NbMoSi4C6 (P3m1)

NbMoSi4C6 was built from WMoSi4C6 (P3m1; itself made from SiC by substitution) by replacing W by Nb.

How was it computed?
r2SCAN: meta-GGA DFT (our DFT code), gave the structure
HSE06: hybrid DFT (our DFT code), relaxed for itself
PBEsol: plane-wave DFT (our DFT code), relaxed for itself

Computing times, on virtual CPUs of a shared AMD EPYC server
Method | k-points | One run
r2SCAN (our DFT code) | 11×11×2 | 2.1 min on 1 CPU
PBEsol (our DFT code) | 11×11×2 | 62 s on 1 CPU
TM (VASP) | 11×11×2 | not given
LAK (VASP) | 11×11×2 | not given
HSE06 (our DFT code) | 10×10×2 | 2.9 min on 6 CPUs
HSE12s (our DFT code) | 10×10×2 | 2.7 min on 6 CPUs
One run is the wall time to compute the 12-atom cell from scratch, at fixed geometry with those k-points, plus any analysis of its bands, orbitals and charges, which differs between methods.

r2SCAN tends to overstate a metal's moments. The formation energy's elemental references include diamond-cubic C. HSE06 tends to make a metal's bands too wide and its moments too large, so a GGA is often nearer to measurement. The density of states is a broadened average over interpolated bands, and can be 20% or more from the value at the Fermi level itself. The spins were started parallel, and another order may lie lower.

Where are the atoms?
Trigonal, P3m1 (No. 156), with a = 3.127 Å, c = 16.176 Å
C 1b (1/3, 2/3, 0.8736), 1b (1/3, 2/3, 0.3765), 1c (2/3, 1/3, 0.7192), 1a (0, 0, 0.2227), 1a (0, 0, 0.5315), 1c (2/3, 1/3, 0.0285)
Si 1c (2/3, 1/3, 0.8375), 1a (0, 0, 0.3406), 1b (1/3, 2/3, 0.4963), 1b (1/3, 2/3, 0.9932)
Mo 1a (0, 0, 0.6631)
Nb 1c (2/3, 1/3, 0.1636)

What is known of its stability?
At 0 K, r2SCAN finds no imaginary vibration at the zone centre, though PBEsol finds it unstable against strain.

What does the calculation predict?
Property | r2SCAN | HSE06 | PBEsol
Formation energy (eV/atom) | −0.010 | 0.071 | 0.071
Spin moment per atom (μB) | 0.05 | 0.07 | 0.03
Volume per atom (Å³) | 11.41 | 11.31 | 11.32
Density of states within 0.4 eV of E_F (states/eV per atom) | 0.30 | 0.20 | 0.34
Highest phonon at Γ (cm⁻¹) | 807 | n/a | 781

It has no band gap in r2SCAN, and the states at the Fermi level are mainly Nb d and Mo d. It has none in HSE06 or HSE12s either.